Relaxed structures: Re7B3

One point defect at a time was put into Re7B3: Re vacancy (site 1 of 3); Re vacancy (site 3 of 3); O interstitial. The perfect cell has 40 atoms. Its lattice was held, and the atoms relaxed.

Re7B3 (P63mc), relaxed in r2SCAN:
{"group": "P6_3mc", "cell": {"a": 7.503, "c": 4.886}, "sites": [["B", "6c", 0.1897, 0.3793, 0.1594], ["Re", "2b", "1/3", "2/3", 0.915], ["Re", "6c", 0.0914, 0.5457, 0.4507], ["Re", "6c", 0.1228, 0.2456, 0.7476]]}

Re7B3 (P63mc), relaxed in PBE:
{"group": "P6_3mc", "cell": {"a": 7.541, "c": 4.914}, "sites": [["B", "6c", 0.1897, 0.3794, 0.8406], ["Re", "2b", "1/3", "2/3", 0.0857], ["Re", "6c", 0.0917, 0.5459, 0.55], ["Re", "6c", 0.1228, 0.2455, 0.2515]]}

A neutral Re vacancy (site 1 of 3) in Re7B3 (P63mc), 40-atom cell, relaxed in r2SCAN:
{"group": "P3m1", "cell": {"a": 7.503, "c": 9.772}, "sites": [["B", "3d", 0.1884, 0.3768, 0.4208], ["B", "3d", 0.1987, 0.3975, 0.9285], ["B", "3d", 0.3783, 0.1892, 0.1674], ["B", "3d", 0.3814, 0.1907, 0.6709], ["Re", "1b", "1/3", "2/3", 0.5436], ["Re", "1c", "2/3", "1/3", 0.2893], ["Re", "1c", "2/3", "1/3", 0.8019], ["Re", "3d", 0.092, 0.546, 0.7729], ["Re", "3d", 0.0949, 0.5474, 0.2774], ["Re", "3d", 0.1226, 0.2453, 0.6268], ["Re", "3d", 0.1251, 0.2502, 0.1235], ["Re", "3d", 0.2454, 0.1227, 0.3735], ["Re", "3d", 0.2459, 0.123, 0.8768], ["Re", "3d", 0.5407, 0.0815, 0.0245], ["Re", "3d", 0.5459, 0.0918, 0.5191]]}

A neutral Re vacancy (site 1 of 3) in Re7B3 (P63mc), 40-atom cell, relaxed in PBE:
{"group": "P3m1", "cell": {"a": 7.541, "c": 9.829}, "sites": [["B", "3d", 0.1884, 0.3768, 0.4207], ["B", "3d", 0.199, 0.398, 0.9288], ["B", "3d", 0.3786, 0.1893, 0.1671], ["B", "3d", 0.3815, 0.1907, 0.6709], ["Re", "1b", "1/3", "2/3", 0.544], ["Re", "1c", "2/3", "1/3", 0.2899], ["Re", "1c", "2/3", "1/3", 0.802], ["Re", "3d", 0.0922, 0.5461, 0.7733], ["Re", "3d", 0.0951, 0.5476, 0.2776], ["Re", "3d", 0.1226, 0.2452, 0.6264], ["Re", "3d", 0.1249, 0.2498, 0.1232], ["Re", "3d", 0.2454, 0.1227, 0.3731], ["Re", "3d", 0.2455, 0.1228, 0.8764], ["Re", "3d", 0.5404, 0.0809, 0.0248], ["Re", "3d", 0.546, 0.0921, 0.5196]]}

A neutral Re vacancy (site 3 of 3) in Re7B3 (P63mc), 40-atom cell, relaxed in r2SCAN:
39
Lattice="7.5025 0 0 -3.7513 6.4974 0 0 0 9.7717" pbc="T T T"
Re 3.763 0.601 0.308
Re 2.402 2.958 0.308
Re -0.002 4.33 0.414
Re 0.02 1.601 1.21
Re -2.355 5.714 1.21
Re 2.325 5.674 1.265
B 5.407 1.385 1.476
B 3.903 3.99 1.476
B 2.145 1.239 1.694
Re -1.438 3.501 2.57
Re 1.318 3.519 2.713
Re -0.045 5.88 2.713
Re 3.769 2.176 2.799
Re 6.093 0.78 3.613
Re 3.722 4.887 3.613
Re 1.363 0.787 3.694
B -0.065 2.455 4.1
B -1.657 5.213 4.1
B 1.602 5.256 4.118
Re 3.768 0.606 5.125
Re 2.409 2.96 5.125
Re 5.125 2.959 5.092
Re -0.013 4.324 5.393
Re 0.016 1.595 6.124
Re -2.362 5.714 6.124
Re 2.393 5.713 6.13
B 2.176 1.256 6.581
B 5.379 1.258 6.594
B 3.779 4.029 6.594
Re -1.361 3.546 7.584
Re 1.375 3.549 7.578
Re 0.009 5.914 7.578
Re 3.753 2.167 7.801
Re 1.392 0.803 8.59
Re 6.092 0.806 8.641
Re 3.744 4.873 8.641
B -0.008 2.466 8.977
B -1.62 5.257 8.977
B 1.599 5.255 9.01

A neutral Re vacancy (site 3 of 3) in Re7B3 (P63mc), 40-atom cell, relaxed in PBE:
39
Lattice="7.5411 0 0 -3.7705 6.5308 0 0 0 9.8289" pbc="T T T"
Re 3.783 0.607 0.316
Re 2.417 2.972 0.316
Re 0 4.354 0.418
Re 0.021 1.609 1.21
Re -2.367 5.745 1.21
Re 2.339 5.704 1.269
B 5.434 1.398 1.489
B 3.928 4.007 1.489
B 2.154 1.244 1.704
Re -1.453 3.515 2.572
Re 1.318 3.537 2.737
Re -0.048 5.904 2.737
Re 3.781 2.183 2.821
Re 6.123 0.781 3.628
Re 3.737 4.912 3.628
Re 1.369 0.79 3.715
B -0.076 2.472 4.122
B -1.668 5.229 4.122
B 1.609 5.283 4.147
Re 5.156 2.977 5.116
Re 3.791 0.613 5.163
Re 2.427 2.977 5.163
Re -0.008 4.349 5.43
Re 0.021 1.605 6.153
Re -2.37 5.747 6.153
Re 2.407 5.744 6.166
B 2.189 1.264 6.62
B 5.411 1.272 6.629
B 3.807 4.05 6.629
Re -1.369 3.564 7.63
Re 1.379 3.567 7.63
Re 0.008 5.941 7.63
Re 3.772 2.178 7.853
Re 1.398 0.807 8.637
Re 6.124 0.81 8.683
Re 3.763 4.898 8.683
B -0.012 2.479 9.029
B -1.63 5.281 9.029
B 1.61 5.283 9.063

A neutral O interstitial in Re7B3 (P63mc), 40-atom cell, relaxed in r2SCAN:
41
Lattice="7.5025 0 0 -3.7513 6.4974 0 0 0 9.7717" pbc="T T T"
Re 2.385 2.955 0.177
Re 3.642 0.466 0.422
Re 5.169 3.111 0.422
Re 0.009 4.326 0.46
Re -0.01 1.573 1.197
Re 2.384 5.72 1.197
Re -2.385 5.708 1.33
B 5.4 1.214 1.73
B 2.108 1.281 1.653
B 3.696 4.031 1.653
Re 1.42 3.512 2.624
Re -1.287 3.523 2.724
Re 0.057 5.851 2.724
Re 3.791 2.143 2.846
Re 1.42 0.762 3.659
Re 6.161 0.775 3.712
Re 3.801 4.887 3.659
B 0.077 2.448 4.073
B -1.579 5.243 4.116
B 1.67 5.206 4.073
Re 3.766 0.576 5.129
Re 5.135 2.948 5.129
Re 2.391 2.951 5.057
Re 0.024 4.318 5.34
Re 0.026 1.58 6.072
Re -2.326 5.674 6.106
Re 2.396 5.685 6.072
B 2.142 1.225 6.483
B 5.409 1.209 6.479
B 3.761 4.03 6.483
Re 3.733 2.177 7.541
Re 1.422 3.511 7.512
Re -1.291 3.541 7.565
Re 0.039 5.846 7.565
Re 6.374 0.652 8.364
Re 1.476 0.768 8.512
Re 3.824 4.835 8.512
B 0.054 2.454 8.987
B -1.584 5.246 9.029
B 1.653 5.223 8.987
O 4.793 1.564 9.083

A neutral O interstitial in Re7B3 (P63mc), 40-atom cell, relaxed in PBE:
41
Lattice="7.5411 0 0 -3.7705 6.5308 0 0 0 9.8289" pbc="T T T"
Re 2.398 2.97 0.176
Re 3.658 0.476 0.434
Re 5.187 3.125 0.434
Re 0.01 4.348 0.461
Re -0.014 1.583 1.196
Re 2.393 5.751 1.196
Re -2.397 5.738 1.334
B 5.427 1.221 1.737
B 2.114 1.295 1.664
B 3.706 4.053 1.664
Re 1.429 3.529 2.638
Re -1.288 3.54 2.746
Re 0.06 5.876 2.746
Re 3.814 2.152 2.87
Re 1.427 0.764 3.676
Re 6.194 0.778 3.73
Re 3.822 4.913 3.676
B 0.084 2.461 4.097
B 1.681 5.228 4.097
B -1.586 5.27 4.141
Re 2.405 2.965 5.089
Re 3.785 0.582 5.162
Re 5.159 2.962 5.162
Re 0.023 4.341 5.374
Re 0.025 1.587 6.103
Re -2.337 5.703 6.14
Re 2.408 5.716 6.103
B 2.151 1.232 6.519
B 5.436 1.215 6.519
B 3.779 4.052 6.519
Re 3.752 2.188 7.584
Re 1.427 3.53 7.558
Re -1.296 3.559 7.616
Re 0.04 5.874 7.616
Re 6.407 0.655 8.414
Re 1.485 0.771 8.557
Re 3.845 4.859 8.557
B 0.061 2.467 9.035
B 1.664 5.245 9.035
O 4.818 1.572 9.136
B -1.592 5.273 9.083
